Relaxed structures: WB2

In WB2, every W atom was replaced by V, Mo or Ta. Each began in the structure of WB2, and the atoms and the lattice relaxed within its symmetry.

VB2 (P63/mmc), relaxed in PBE (GPAW):
{"group": "P6_3/mmc", "cell": {"a": 2.942, "c": 13.447}, "sites": [["B", "2b", 0, 0, 0.25], ["B", "2d", "1/3", "2/3", 0.75], ["B", "4f", "1/3", "2/3", 0.5214], ["V", "4f", "1/3", "2/3", 0.1379]]}

TaB2 (P63/mmc), held on the lattice of WB2, relaxed in PBE (GPAW):
{"group": "P6_3/mmc", "cell": {"a": 3.019, "c": 14.033}, "sites": [["B", "2b", 0, 0, 0.25], ["B", "2d", "1/3", "2/3", 0.75], ["B", "4f", "1/3", "2/3", 0.5209], ["Ta", "4f", "1/3", "2/3", 0.1362]]}
